Relaxed structures: Co3Si

In Co3Si, one Si atom in 6 was replaced by Al, Ga or As. All runs used one cell of 24 atoms, in which the atoms and the lattice relaxed.

Co3Si (P63/mmc), relaxed in r2SCAN-L (VASP):
{"group": "P6_3/mmc", "cell": {"a": 4.911, "c": 3.924}, "sites": [["Co", "6h", 0.1666, 0.3331, 0.25], ["Si", "2d", "1/3", "2/3", 0.75]]}

Al substituting for Si in Co3Si (P63/mmc), 1 in 6, spin-polarized, relaxed in r2SCAN (our DFT code):
{"group": "R32", "cell": {"a": 8.519, "c": 12.226}, "sites": [["Al", "3a", 0, 0, 0], ["Co", "9d", 0, 0.4961, 0], ["Co", "9e", 0, 0.8357, 0.5], ["Co", "18f", 0.0008, 0.8347, 0.1684], ["Co", "18f", 0.0042, 0.5009, 0.3328], ["Si", "6c", 0, 0, 0.334], ["Si", "9e", 0, 0.3352, 0.5]]}

Al substituting for Si in Co3Si (P63/mmc), 1 in 6, spin-polarized, relaxed in PBEsol (our DFT code):
{"group": "R32", "cell": {"a": 8.541, "c": 11.832}, "sites": [["Al", "3b", 0, 0, 0.5], ["Co", "9d", 0, 0.8347, 0], ["Co", "9e", 0, 0.4975, 0.5], ["Co", "18f", 0.0006, 0.8336, 0.669], ["Co", "18f", 0.0033, 0.5013, 0.8326], ["Si", "6c", 0, 0, 0.1656], ["Si", "9d", 0, 0.3354, 0]]}

Al substituting for Si in Co3Si (P63/mmc), 1 in 6, spin-polarized, relaxed in r2SCAN+rVV10 (our DFT code):
{"group": "R32", "cell": {"a": 8.499, "c": 12.186}, "sites": [["Al", "3a", 0, 0, 0], ["Co", "9d", 0, 0.4962, 0], ["Co", "9e", 0, 0.8356, 0.5], ["Co", "18f", 0.0007, 0.8346, 0.1684], ["Co", "18f", 0.0041, 0.5009, 0.3328], ["Si", "6c", 0, 0, 0.334], ["Si", "9e", 0, 0.3352, 0.5]]}

Al substituting for Si in Co3Si (P63/mmc), 1 in 6, spin-polarized, relaxed in r2SCAN-L (VASP):
{"group": "R32", "cell": {"a": 8.561, "c": 12.078}, "sites": [["Al", "3b", 0, 0, 0.5], ["Co", "9d", 0, 0.8351, 0], ["Co", "9e", 0, 0.4966, 0.5], ["Co", "18f", 0.0004, 0.8343, 0.6688], ["Co", "18f", 0.0038, 0.5008, 0.8327], ["Si", "6c", 0, 0, 0.1651], ["Si", "9d", 0, 0.3352, 0]]}

Ga substituting for Si in Co3Si (P63/mmc), 1 in 6, spin-polarized, relaxed in r2SCAN (our DFT code):
{"group": "R32", "cell": {"a": 8.527, "c": 12.223}, "sites": [["Co", "9d", 0, 0.8359, 0], ["Co", "9e", 0, 0.4966, 0.5], ["Co", "18f", 0.0007, 0.8343, 0.6679], ["Co", "18f", 0.0055, 0.5012, 0.8329], ["Ga", "3b", 0, 0, 0.5], ["Si", "6c", 0, 0, 0.167], ["Si", "9d", 0, 0.3345, 0]]}

Ga substituting for Si in Co3Si (P63/mmc), 1 in 6, spin-polarized, relaxed in PBEsol (our DFT code):
{"group": "R32", "cell": {"a": 8.546, "c": 11.838}, "sites": [["Co", "9d", 0, 0.4975, 0], ["Co", "9e", 0, 0.8345, 0.5], ["Co", "18f", 0.0003, 0.8337, 0.1693], ["Co", "18f", 0.0036, 0.5015, 0.3327], ["Ga", "3a", 0, 0, 0], ["Si", "6c", 0, 0, 0.335], ["Si", "9e", 0, 0.3343, 0.5]]}

Ga substituting for Si in Co3Si (P63/mmc), 1 in 6, spin-polarized, relaxed in r2SCAN+rVV10 (our DFT code):
{"group": "R32", "cell": {"a": 8.506, "c": 12.179}, "sites": [["Co", "9d", 0, 0.8359, 0], ["Co", "9e", 0, 0.4967, 0.5], ["Co", "18f", 0.0007, 0.8342, 0.6679], ["Co", "18f", 0.0052, 0.5012, 0.8329], ["Ga", "3b", 0, 0, 0.5], ["Si", "6c", 0, 0, 0.167], ["Si", "9d", 0, 0.3345, 0]]}

Ga substituting for Si in Co3Si (P63/mmc), 1 in 6, spin-polarized, relaxed in r2SCAN-L (VASP):
{"group": "R32", "cell": {"a": 8.568, "c": 12.075}, "sites": [["Co", "9d", 0, 0.8351, 0], ["Co", "9e", 0, 0.4966, 0.5], ["Co", "18f", 0, 0.8342, 0.3312], ["Co", "18f", 0.0047, 0.5012, 0.8327], ["Ga", "3b", 0, 0, 0.5], ["Si", "6c", 0, 0, 0.1652], ["Si", "9d", 0, 0.3344, 0]]}

As substituting for Si in Co3Si (P63/mmc), 1 in 6, relaxed in r2SCAN (our DFT code):
{"group": "R32", "cell": {"a": 8.504, "c": 11.761}, "sites": [["As", "3b", 0, 0, 0.5], ["Co", "9d", 0, 0.8337, 0], ["Co", "9e", 0, 0.5005, 0.5], ["Co", "18f", 0.0008, 0.8323, 0.667], ["Co", "18f", 0.0042, 0.5019, 0.8336], ["Si", "6c", 0, 0, 0.1671], ["Si", "9d", 0, 0.3322, 0]]}

As substituting for Si in Co3Si (P63/mmc), 1 in 6, relaxed in PBEsol (our DFT code):
{"group": "R32", "cell": {"a": 8.498, "c": 11.738}, "sites": [["As", "3a", 0, 0, 0], ["Co", "9d", 0, 0.5004, 0], ["Co", "9e", 0, 0.8336, 0.5], ["Co", "18f", 0.0007, 0.8322, 0.167], ["Co", "18f", 0.0038, 0.5017, 0.3336], ["Si", "6c", 0, 0, 0.3329], ["Si", "9e", 0, 0.3323, 0.5]]}

As substituting for Si in Co3Si (P63/mmc), 1 in 6, relaxed in r2SCAN+rVV10 (our DFT code):
{"group": "R32", "cell": {"a": 8.482, "c": 11.734}, "sites": [["As", "3b", 0, 0, 0.5], ["Co", "9d", 0, 0.8336, 0], ["Co", "9e", 0, 0.5006, 0.5], ["Co", "18f", 0.0008, 0.8323, 0.667], ["Co", "18f", 0.0041, 0.5019, 0.8336], ["Si", "6c", 0, 0, 0.1671], ["Si", "9d", 0, 0.3323, 0]]}

As substituting for Si in Co3Si (P63/mmc), 1 in 6, relaxed in r2SCAN-L (VASP):
{"group": "R32", "cell": {"a": 8.54, "c": 11.81}, "sites": [["As", "3a", 0, 0, 0], ["Co", "9d", 0, 0.5002, 0], ["Co", "9e", 0, 0.8336, 0.5], ["Co", "18f", 0.0007, 0.8322, 0.1673], ["Co", "18f", 0.0042, 0.5018, 0.3337], ["Si", "6c", 0, 0, 0.3333], ["Si", "9e", 0, 0.3321, 0.5]]}
